Relaxed structures: Cd8SSeTe6

One point defect at a time was put into Cd8SSeTe6: Te vacancy (site 3 of 6); S-on-Te antisite (site 4 of 6). The perfect cell has 48 atoms. Its lattice was held, and the atoms relaxed.

Cd8SSeTe6 (R3m), relaxed in HSE06:
{"group": "R3m", "cell": {"a": 4.545, "c": 89.132}, "sites": [["Cd", "3a", 0, 0, 0.1279], ["Cd", "3a", 0, 0, 0.25], ["Cd", "3a", 0, 0, 0.3749], ["Cd", "3a", 0, 0, 0.4969], ["Cd", "3a", 0, 0, 0.6266], ["Cd", "3a", 0, 0, 0.7514], ["Cd", "3a", 0, 0, 0.8735], ["Cd", "3a", 0, 0, 0.9983], ["S", "3a", 0, 0, 0.4684], ["Se", "3a", 0, 0, 0.9685], ["Te", "3a", 0, 0, 0.0961], ["Te", "3a", 0, 0, 0.2183], ["Te", "3a", 0, 0, 0.3431], ["Te", "3a", 0, 0, 0.5948], ["Te", "3a", 0, 0, 0.7196], ["Te", "3a", 0, 0, 0.8417]]}

A neutral Te vacancy (site 3 of 6) in Cd8SSeTe6 (R3m), 48-atom cell, relaxed in HSE06:
47
Lattice="0 7.8716 0 6.817 3.9358 0 2.2723 -1.3119 -29.7106" pbc="T T T"
Cd 2.382 -0.674 -29.447
Cd 4.046 2.21 -29.447
Te 6.802 1.5 -28.835
Te 4.374 5.167 -28.835
Cd 2.568 1.141 -26.801
Cd 4.737 5.153 -26.007
Cd 6.995 9.064 -26.007
Te 2.46 3.657 -25.249
Te 7.152 3.912 -25.249
Te 4.634 7.82 -25.137
Cd 2.409 3.786 -22.384
Cd 7.015 3.892 -22.384
Cd 4.635 7.82 -22.288
Te 4.718 2.584 -21.295
Te 2.394 6.43 -21.295
Te 6.931 6.494 -21.284
Cd 4.628 2.59 -18.429
Cd 2.344 6.505 -18.429
Cd 6.897 6.514 -18.42
S 2.35 1.267 -17.748
S 4.617 5.208 -17.73
S 6.888 9.14 -17.73
Cd 2.31 1.29 -15.182
Cd 4.58 5.225 -15.165
Cd 6.854 9.164 -15.165
Te 2.302 3.913 -14.099
Te 6.852 3.921 -14.099
Te 4.574 7.854 -14.104
Cd 4.517 7.887 -11.251
Cd 2.238 3.945 -11.242
Cd 6.792 3.961 -11.242
Te 4.517 2.643 -10.186
Te 2.242 6.574 -10.186
Te 6.776 6.584 -10.163
Cd 4.48 2.685 -7.333
Cd 2.187 6.585 -7.333
Cd 6.697 6.629 -7.299
Te 2.178 1.366 -6.332
Te 4.44 5.285 -6.22
Te 6.733 9.255 -6.22
Cd 2.057 1.436 -3.505
Cd 4.376 5.246 -3.332
Cd 6.734 9.33 -3.332
Se 4.402 7.954 -2.775
Se 2.067 3.954 -2.472
Se 6.699 4.104 -2.472
Cd 4.019 8.175 -0.218

A neutral Te vacancy (site 3 of 6) in Cd8SSeTe6 (R3m), 48-atom cell, relaxed in PBEsol:
47
Lattice="0 7.7885 0 6.745 3.8943 0 2.2483 -1.2981 -29.3586" pbc="T T T"
Cd 2.366 -0.619 -29.06
Cd 3.967 2.155 -29.06
Te 6.725 1.515 -28.496
Te 4.299 5.102 -28.496
Cd 2.559 1.119 -26.554
Cd 4.71 5.089 -25.704
Cd 6.941 8.954 -25.704
Te 2.455 3.586 -24.976
Te 7.115 3.87 -24.976
Te 4.584 7.738 -24.858
Cd 2.395 3.729 -22.142
Cd 6.962 3.85 -22.142
Cd 4.59 7.735 -22.04
Te 4.687 2.556 -21.057
Te 2.379 6.346 -21.057
Te 6.864 6.422 -21.044
Cd 4.583 2.561 -18.214
Cd 2.322 6.433 -18.214
Cd 6.825 6.444 -18.204
S 2.33 1.251 -17.558
S 4.572 5.151 -17.535
S 6.818 9.042 -17.535
Cd 2.285 1.277 -15.015
Cd 4.531 5.169 -14.993
Cd 6.782 9.068 -14.993
Te 2.278 3.87 -13.933
Te 6.781 3.881 -13.933
Te 4.526 7.772 -13.94
Cd 2.209 3.904 -11.107
Cd 6.717 3.924 -11.107
Cd 4.466 7.806 -11.119
Te 4.467 2.617 -10.058
Te 2.215 6.506 -10.058
Te 6.698 6.518 -10.029
Cd 4.429 2.66 -7.236
Cd 2.159 6.517 -7.236
Cd 6.614 6.566 -7.194
Te 2.149 1.356 -6.247
Te 4.385 5.229 -6.121
Te 6.657 9.165 -6.121
Cd 2.028 1.426 -3.445
Cd 4.315 5.187 -3.259
Cd 6.659 9.247 -3.259
Se 4.349 7.874 -2.752
Se 2.034 3.913 -2.404
Se 6.621 4.071 -2.404
Cd 3.944 8.107 -0.214

A neutral Te vacancy (site 3 of 6) in Cd8SSeTe6 (R3m), 48-atom cell, relaxed in r2SCAN:
47
Lattice="0 7.8649 0 6.8112 3.9324 0 2.2704 -1.3108 -29.6652" pbc="T T T"
Cd 2.388 -0.638 -29.383
Cd 4.017 2.184 -29.383
Te 6.792 1.511 -28.795
Te 4.358 5.16 -28.795
Cd 2.574 1.136 -26.81
Cd 4.743 5.145 -25.968
Cd 6.998 9.05 -25.968
Te 2.467 3.639 -25.224
Te 7.164 3.909 -25.224
Te 4.628 7.815 -25.109
Cd 2.413 3.774 -22.362
Cd 7.019 3.888 -22.362
Cd 4.633 7.812 -22.262
Te 4.723 2.581 -21.267
Te 2.396 6.417 -21.267
Te 6.929 6.486 -21.255
Cd 4.626 2.586 -18.401
Cd 2.344 6.498 -18.401
Cd 6.892 6.508 -18.391
S 2.351 1.264 -17.733
S 4.616 5.202 -17.712
S 6.884 9.131 -17.712
Cd 2.308 1.289 -15.169
Cd 4.576 5.22 -15.149
Cd 6.849 9.157 -15.149
Te 2.301 3.908 -14.082
Te 6.848 3.918 -14.082
Te 4.571 7.847 -14.087
Cd 2.232 3.942 -11.226
Cd 6.784 3.961 -11.226
Cd 4.512 7.882 -11.237
Te 4.512 2.642 -10.167
Te 2.238 6.569 -10.167
Te 6.766 6.58 -10.139
Cd 4.476 2.685 -7.316
Cd 2.183 6.578 -7.316
Cd 6.684 6.628 -7.274
Te 2.174 1.367 -6.316
Te 4.432 5.28 -6.191
Te 6.725 9.252 -6.191
Cd 2.054 1.436 -3.49
Cd 4.362 5.237 -3.303
Cd 6.727 9.334 -3.303
Se 4.398 7.947 -2.772
Se 2.057 3.948 -2.449
Se 6.692 4.109 -2.449
Cd 4.003 8.175 -0.218

A neutral S-on-Te antisite (site 4 of 6) in Cd8SSeTe6 (R3m), 48-atom cell, relaxed in HSE06:
48
Lattice="0 7.8716 0 6.817 3.9358 0 2.2723 -1.3119 -29.7106" pbc="T T T"
Te 2.287 1.32 -28.899
Te 4.53 5.256 -28.898
Te 6.817 9.167 -28.899
Cd 2.275 1.313 -26.056
Cd 4.542 5.249 -26.056
Cd 6.817 9.181 -26.056
Te 2.272 3.936 -25.016
Te 6.817 3.936 -25.024
Te 4.545 7.872 -25.016
Cd 2.272 3.936 -22.174
Cd 6.817 3.936 -22.181
Cd 4.545 7.872 -22.174
Te 4.546 2.625 -21.145
Te 2.272 6.56 -21.145
Te 6.817 6.558 -21.145
Cd 4.545 2.626 -18.294
Cd 2.274 6.559 -18.294
Cd 6.815 6.558 -18.294
S 2.273 1.312 -17.644
S 4.544 5.248 -17.632
S 6.817 9.183 -17.644
Cd 2.272 1.312 -15.089
Cd 4.545 5.248 -15.072
Cd 6.817 9.183 -15.089
Te 2.267 3.933 -14.043
Te 6.822 3.933 -14.043
Te 4.545 7.878 -14.043
Cd 2.265 3.932 -11.202
Cd 6.824 3.932 -11.202
Cd 4.545 7.88 -11.202
Te 4.545 2.645 -10.163
Te 2.29 6.549 -10.163
Te 6.799 6.549 -10.163
Cd 4.545 2.82 -7.313
Cd 2.443 6.461 -7.313
Cd 6.647 6.461 -7.313
Te 2.272 1.312 -6.447
S 4.545 5.248 -6.404
Te 6.817 9.183 -6.447
Cd 4.545 5.248 -3.785
Cd 2.272 1.312 -3.619
Cd 6.817 9.183 -3.619
Se 2.298 3.95 -2.893
Se 6.792 3.95 -2.893
Se 4.545 7.842 -2.893
Cd 2.294 3.948 -0.224
Cd 6.796 3.948 -0.224
Cd 4.545 7.847 -0.224

A neutral S-on-Te antisite (site 4 of 6) in Cd8SSeTe6 (R3m), 48-atom cell, relaxed in PBEsol:
48
Lattice="0 7.7885 0 6.745 3.8943 0 2.2483 -1.2981 -29.3586" pbc="T T T"
Te 2.264 1.307 -28.556
Te 4.481 5.201 -28.555
Te 6.745 9.068 -28.556
Cd 2.252 1.3 -25.748
Cd 4.494 5.194 -25.747
Cd 6.745 9.083 -25.748
Te 2.248 3.894 -24.716
Te 6.746 3.894 -24.726
Te 4.497 7.789 -24.716
Cd 2.248 3.894 -21.908
Cd 6.746 3.894 -21.917
Cd 4.497 7.789 -21.908
Te 4.498 2.598 -20.888
Te 2.248 6.491 -20.888
Te 6.744 6.488 -20.888
Cd 4.497 2.6 -18.065
Cd 2.25 6.489 -18.065
Cd 6.742 6.488 -18.065
S 2.249 1.298 -17.447
S 4.496 5.193 -17.431
S 6.745 9.086 -17.447
Cd 2.248 1.298 -14.917
Cd 4.496 5.193 -14.895
Cd 6.745 9.087 -14.917
Te 2.242 3.891 -13.879
Te 6.751 3.891 -13.879
Te 4.497 7.796 -13.879
Cd 2.24 3.889 -11.072
Cd 6.754 3.889 -11.072
Cd 4.497 7.798 -11.072
Te 4.497 2.617 -10.042
Te 2.267 6.48 -10.042
Te 6.727 6.48 -10.042
Cd 4.497 2.795 -7.224
Cd 2.42 6.391 -7.224
Cd 6.573 6.391 -7.224
Te 2.248 1.298 -6.375
Te 6.745 9.087 -6.375
S 4.497 5.192 -6.324
Cd 4.496 5.192 -3.736
Cd 2.248 1.298 -3.573
Cd 6.745 9.087 -3.573
Se 2.273 3.909 -2.865
Se 6.72 3.909 -2.865
Se 4.497 7.76 -2.865
Cd 2.271 3.907 -0.223
Cd 6.723 3.907 -0.223
Cd 4.496 7.762 -0.223

A neutral S-on-Te antisite (site 4 of 6) in Cd8SSeTe6 (R3m), 48-atom cell, relaxed in r2SCAN:
48
Lattice="0 7.8649 0 6.8112 3.9324 0 2.2704 -1.3108 -29.6652" pbc="T T T"
Te 2.286 1.32 -28.858
Te 4.525 5.252 -28.858
Te 6.811 9.158 -28.858
Cd 2.273 1.312 -26.019
Cd 4.538 5.245 -26.018
Cd 6.811 9.173 -26.019
Te 2.27 3.932 -24.976
Te 6.811 3.932 -24.986
Te 4.541 7.865 -24.976
Cd 2.27 3.932 -22.136
Cd 6.812 3.932 -22.145
Cd 4.541 7.865 -22.136
Te 4.542 2.623 -21.106
Te 2.27 6.554 -21.106
Te 6.811 6.552 -21.106
Cd 4.541 2.625 -18.256
Cd 2.272 6.553 -18.256
Cd 6.809 6.552 -18.256
S 2.271 1.311 -17.624
S 4.54 5.243 -17.61
S 6.811 9.175 -17.624
Cd 2.27 1.311 -15.072
Cd 4.541 5.243 -15.052
Cd 6.811 9.176 -15.072
Te 2.264 3.929 -14.025
Te 6.817 3.929 -14.026
Te 4.541 7.872 -14.025
Cd 2.262 3.928 -11.187
Cd 6.819 3.928 -11.187
Cd 4.541 7.875 -11.187
Te 4.541 2.643 -10.146
Te 2.289 6.543 -10.146
Te 6.792 6.543 -10.146
Cd 4.541 2.821 -7.298
Cd 2.443 6.454 -7.298
Cd 6.639 6.454 -7.298
Te 2.27 1.311 -6.435
S 4.541 5.243 -6.389
Te 6.811 9.176 -6.435
Cd 4.541 5.243 -3.776
Cd 2.27 1.311 -3.608
Cd 6.811 9.176 -3.608
Se 2.297 3.948 -2.895
Se 6.785 3.948 -2.895
Se 4.541 7.834 -2.895
Cd 2.293 3.946 -0.229
Cd 6.789 3.945 -0.229
Cd 4.541 7.839 -0.229
